Relaxed structures: WP2

In WP2, one P atom in 24 (6-fold site) was replaced by Br or Sb. All runs used one cell of 36 atoms, in which the atoms and the lattice relaxed.

Br substituting for P (6-fold site) in WP2 (C2/m), 1 in 24, relaxed in r2SCAN:
36
Lattice="-0.615 4.8411 -6.523 -0.615 -4.8411 -6.523 -8.5304 0 -0.0328" pbc="T T T"
P -6.709 0 -12.442
W -9.131 0 -11.715
P -8.357 -1.667 -9.976
P -4.507 0 -10.016
P -8.357 1.667 -9.976
P -6.228 -1.663 -9.62
Br -2.118 0 -9.607
P -6.228 1.663 -9.62
W -5.452 -3.248 -7.889
W -5.48 0 -7.857
W -5.452 3.248 -7.889
W -1.158 -1.711 -7.823
W -1.158 1.711 -7.823
P -7.907 -3.261 -7.175
P -3.668 -1.626 -7.181
P -7.961 0 -7.212
P -3.668 1.626 -7.181
P -7.907 3.261 -7.175
P -1.806 -3.226 -5.896
P -6.085 -1.616 -5.891
P -1.797 0 -5.935
P -6.085 1.616 -5.891
P -1.806 3.226 -5.896
W -4.303 -3.217 -5.205
W -8.536 -1.647 -5.203
W -4.282 0 -5.212
W -8.536 1.647 -5.203
W -4.303 3.217 -5.205
P -3.503 -1.605 -3.453
P -7.786 0 -3.488
P -3.503 1.605 -3.453
P -1.34 -1.596 -3.095
P -5.611 0 -3.125
P -1.34 1.596 -3.095
W -0.578 0 -1.34
P -3.041 0 -0.658

Br substituting for P (6-fold site) in WP2 (C2/m), 1 in 24, relaxed in PBEsol:
36
Lattice="-0.6191 4.7644 -6.5112 -0.6191 -4.7644 -6.5112 -8.5016 0 -0.0409" pbc="T T T"
P -6.713 0 -12.406
W -9.123 0 -11.705
P -8.348 -1.635 -9.964
P -4.477 0 -10.004
P -8.348 1.635 -9.964
P -6.215 -1.641 -9.611
Br -2.115 0 -9.61
P -6.215 1.641 -9.611
W -5.439 -3.191 -7.874
W -5.439 3.191 -7.874
W -1.159 -1.656 -7.814
W -5.464 0 -7.85
W -1.159 1.656 -7.814
P -7.873 -3.201 -7.179
P -3.643 -1.596 -7.182
P -7.907 0 -7.214
P -3.643 1.596 -7.182
P -7.873 3.201 -7.179
P -1.829 -3.17 -5.882
P -6.089 -1.586 -5.875
P -1.82 0 -5.898
P -6.089 1.586 -5.875
P -1.829 3.17 -5.882
W -4.295 -3.16 -5.202
W -8.521 -1.611 -5.206
W -4.272 0 -5.206
W -8.521 1.611 -5.206
W -4.295 3.16 -5.202
P -7.763 0 -3.473
P -3.5 -1.579 -3.445
P -3.5 1.579 -3.445
P -1.331 -1.568 -3.09
P -5.588 0 -3.122
P -1.331 1.568 -3.09
W -0.574 0 -1.332
P -3.016 0 -0.672

Br substituting for P (6-fold site) in WP2 (C2/m), 1 in 24, relaxed in HSE06:
36
Lattice="-0.5782 4.7837 -6.5103 -0.5782 -4.7837 -6.5103 -8.4855 0 0.0111" pbc="T T T"
P -6.611 0 -12.366
W -9.017 0 -11.638
P -4.388 0 -9.955
P -8.258 -1.648 -9.907
P -8.258 1.648 -9.907
P -6.144 -1.645 -9.586
Br -2.045 0 -9.609
P -6.144 1.645 -9.586
W -5.388 -3.207 -7.851
W -5.388 3.207 -7.851
W -1.127 -1.688 -7.825
W -5.406 0 -7.833
W -1.127 1.688 -7.825
P -3.606 -1.609 -7.167
P -7.875 0 -7.152
P -3.606 1.609 -7.167
P -7.827 -3.22 -7.13
P -7.827 3.22 -7.13
P -1.772 -3.179 -5.88
P -1.766 0 -5.915
P -1.772 3.179 -5.88
P -6.029 -1.596 -5.834
P -6.029 1.596 -5.834
W -4.243 -3.18 -5.163
W -4.237 0 -5.175
W -4.243 3.18 -5.163
W -8.463 -1.63 -5.147
W -8.463 1.63 -5.147
P -3.473 -1.582 -3.412
P -7.731 0 -3.425
P -3.473 1.582 -3.412
P -1.325 -1.574 -3.1
P -5.572 0 -3.102
P -1.325 1.574 -3.1
W -0.574 0 -1.338
P -3.017 0 -0.654

Br substituting for P (6-fold site) in WP2 (C2/m), 1 in 24, relaxed in HISS:
36
Lattice="-0.569 4.7725 -6.4853 -0.569 -4.7725 -6.4853 -8.4451 0 0.0195" pbc="T T T"
P -6.561 0 -12.315
W -8.961 0 -11.583
P -8.203 -1.646 -9.86
P -4.352 0 -9.909
P -8.203 1.646 -9.86
Br -2.028 0 -9.569
P -6.106 -1.641 -9.547
P -6.106 1.641 -9.547
W -5.355 -3.2 -7.816
W -1.119 -1.688 -7.798
W -5.37 0 -7.8
W -1.119 1.688 -7.798
W -5.355 3.2 -7.816
P -7.79 -3.216 -7.092
P -3.589 -1.607 -7.136
P -7.838 0 -7.111
P -3.589 1.607 -7.136
P -7.79 3.216 -7.092
P -1.751 -3.171 -5.859
P -1.748 0 -5.898
P -1.751 3.171 -5.859
P -5.989 -1.594 -5.809
P -5.989 1.594 -5.809
W -4.214 0 -5.152
W -4.216 -3.174 -5.137
W -8.416 -1.626 -5.119
W -8.416 1.626 -5.119
W -4.216 3.174 -5.137
P -3.451 -1.577 -3.393
P -7.688 0 -3.403
P -3.451 1.577 -3.393
P -1.321 -1.571 -3.091
P -5.545 0 -3.088
P -1.321 1.571 -3.091
W -0.571 0 -1.334
P -3.008 0 -0.646

Sb substituting for P (6-fold site) in WP2 (C2/m), 1 in 24, relaxed in r2SCAN:
36
Lattice="-0.6129 4.8134 -6.5585 -0.6129 -4.8134 -6.5585 -8.5496 0 -0.0283" pbc="T T T"
P -6.689 0 -12.505
W -9.108 0 -11.866
P -4.457 0 -10.059
P -8.424 -1.619 -10.035
P -8.424 1.619 -10.035
P -6.262 -1.638 -9.675
Sb -2.104 0 -9.695
P -6.262 1.638 -9.675
W -5.457 -3.212 -7.938
W -5.52 0 -7.897
W -5.457 3.212 -7.938
W -1.161 -1.665 -7.846
W -1.161 1.665 -7.846
P -7.907 -3.227 -7.235
P -3.669 -1.604 -7.212
P -7.96 0 -7.239
P -3.669 1.604 -7.212
P -7.907 3.227 -7.235
P -1.806 -3.211 -5.916
P -6.103 -1.606 -5.918
P -1.8 0 -5.892
P -6.103 1.606 -5.918
P -1.806 3.211 -5.916
W -4.321 -3.181 -5.234
W -8.552 -1.6 -5.211
W -4.279 0 -5.232
W -8.552 1.6 -5.211
W -4.321 3.181 -5.234
P -3.516 -1.604 -3.471
P -7.787 0 -3.473
P -3.516 1.604 -3.471
P -1.335 -1.592 -3.106
P -5.6 0 -3.132
P -1.335 1.592 -3.106
W -0.585 0 -1.365
P -3.045 0 -0.667

Sb substituting for P (6-fold site) in WP2 (C2/m), 1 in 24, relaxed in PBEsol:
36
Lattice="-0.6159 4.7462 -6.5421 -0.6159 -4.7462 -6.5421 -8.5219 0 -0.0346" pbc="T T T"
P -6.689 0 -12.466
W -9.09 0 -11.839
P -8.409 -1.594 -10.012
P -4.463 0 -10.036
P -8.409 1.594 -10.012
P -6.248 -1.623 -9.658
Sb -2.12 0 -9.674
P -6.248 1.623 -9.658
W -5.44 -3.167 -7.918
W -5.504 0 -7.88
W -5.44 3.167 -7.918
W -1.159 -1.641 -7.826
W -1.159 1.641 -7.826
P -7.869 -3.181 -7.229
P -3.644 -1.579 -7.206
P -7.924 0 -7.236
P -3.644 1.579 -7.206
P -7.869 3.181 -7.229
P -1.822 -3.165 -5.893
P -6.104 -1.582 -5.899
P -1.815 0 -5.872
P -6.104 1.582 -5.899
P -1.822 3.165 -5.893
W -4.31 -3.134 -5.228
W -8.532 -1.579 -5.208
W -4.271 0 -5.224
W -8.532 1.579 -5.208
W -4.31 3.134 -5.228
P -3.509 -1.581 -3.462
P -7.766 0 -3.467
P -3.509 1.581 -3.462
P -1.327 -1.568 -3.102
P -5.58 0 -3.131
P -1.327 1.568 -3.102
W -0.579 0 -1.356
P -3.016 0 -0.678

Sb substituting for P (6-fold site) in WP2 (C2/m), 1 in 24, relaxed in HSE06:
36
Lattice="-0.5902 4.7559 -6.5454 -0.5902 -4.7559 -6.5454 -8.5132 0 -0.0021" pbc="T T T"
P -6.627 0 -12.446
W -9.031 0 -11.811
P -8.353 -1.599 -9.981
P -4.397 0 -10.016
P -8.353 1.599 -9.981
Sb -2.067 0 -9.69
P -6.208 -1.624 -9.65
P -6.208 1.624 -9.65
W -5.411 -3.176 -7.909
W -5.47 0 -7.874
W -5.411 3.176 -7.909
W -1.134 -1.641 -7.836
W -1.134 1.641 -7.836
P -7.848 -3.19 -7.206
P -3.627 -1.581 -7.203
P -7.897 0 -7.209
P -3.627 1.581 -7.203
P -7.848 3.19 -7.206
P -1.785 -3.168 -5.894
P -6.064 -1.585 -5.877
P -1.782 0 -5.866
P -6.064 1.585 -5.877
P -1.785 3.168 -5.894
W -4.284 -3.147 -5.205
W -8.5 -1.582 -5.17
W -4.244 0 -5.205
W -8.5 1.582 -5.17
W -4.284 3.147 -5.205
P -3.49 -1.584 -3.443
P -7.74 0 -3.43
P -3.49 1.584 -3.443
P -1.324 -1.573 -3.108
P -5.568 0 -3.121
P -1.324 1.573 -3.108
W -0.584 0 -1.365
P -3.022 0 -0.671

Sb substituting for P (6-fold site) in WP2 (C2/m), 1 in 24, relaxed in HISS:
36
Lattice="-0.5811 4.745 -6.5211 -0.5811 -4.745 -6.5211 -8.4753 0 0.0063" pbc="T T T"
P -6.581 0 -12.403
W -8.979 0 -11.76
P -4.364 0 -9.968
P -8.303 -1.595 -9.932
P -8.303 1.595 -9.932
Sb -2.046 0 -9.66
P -6.171 -1.615 -9.613
P -6.171 1.615 -9.613
W -5.381 -3.167 -7.877
W -5.381 3.167 -7.877
W -1.123 -1.633 -7.807
W -5.44 0 -7.837
W -1.123 1.633 -7.807
P -7.814 -3.184 -7.174
P -3.609 -1.578 -7.172
P -7.861 0 -7.166
P -3.609 1.578 -7.172
P -7.814 3.184 -7.174
P -1.764 -3.162 -5.874
P -1.764 3.162 -5.874
P -6.024 -1.584 -5.849
P -1.761 0 -5.843
P -6.024 1.584 -5.849
W -4.258 -3.144 -5.182
W -4.219 0 -5.181
W -4.258 3.144 -5.182
W -8.456 -1.58 -5.141
W -8.456 1.58 -5.141
P -3.469 -1.582 -3.425
P -7.701 0 -3.407
P -3.469 1.582 -3.425
P -1.319 -1.572 -3.099
P -5.543 0 -3.107
P -1.319 1.572 -3.099
W -0.581 0 -1.363
P -3.017 0 -0.666
